Trigonal V2PdHgS4 from first principles

V2PdHgS4 was derived from V2PdAuS4 (P-3m1) by rearranging the Pd and Au atoms into a pattern of space group P312, then replacing Au by Hg.

Structure relaxed by r2SCAN in the program VASP. Relaxed separately: PBEsol (VASP) and the machine-learned potential PET-MAD-S 1.6.

Computing times, on virtual CPUs of a shared Intel Xeon server
Method | k-points | One run
r2SCAN (VASP) | 6×6×2 | not given
r2SCAN (GPAW) | 6×6×2 | 8.5 min on 8 CPUs
PBEsol (VASP) | 6×6×2 | not given
MS-B86bl (VASP) | 6×6×2 | not given
PET-MAD-S 1.6 | n/a | under 1 s on 1 CPU
One run is the wall time to compute the 24-atom cell from scratch, at fixed geometry with those k-points, plus any analysis of its bands, orbitals and charges, which differs between methods.

The formation energy's elemental references include the S8 molecule. The density of states is a broadened average over interpolated bands, and can be 20% or more from the value at the Fermi level itself.

Method | Formation energy (eV/atom) | Volume per atom (Å³) | Density of states within 0.4 eV of E_F (states/eV per atom)
r2SCAN | −0.815 | 16.99 | 0.43
PBEsol | −0.801 | 16.27 | 0.43
PET-MAD-S 1.6 | −0.836 | 17.01 | n/a

It has no band gap in r2SCAN, and the states at the Fermi level are mainly V d.

At 0 K, PET-MAD-S 1.6 finds it unstable, with imaginary vibration at the zone centre (down to 33i cm⁻¹).

Trigonal, P312 (No. 149), with a = 5.506 Å, c = 15.533 Å
S 2g (0, 0, 0.1494), 2i (2/3, 1/3, 0.1495), 2h (1/3, 2/3, 0.1589), 2g (0, 0, 0.3459), 2i (2/3, 1/3, 0.3338), 2h (1/3, 2/3, 0.3336)
V 6l (0.3267, 0.0058, 0.2457)
Pd 1a (0, 0, 0), 1e (2/3, 1/3, 0), 1b (0, 0, 1/2)
Hg 1c (1/3, 2/3, 0), 1f (2/3, 1/3, 1/2), 1d (1/3, 2/3, 1/2)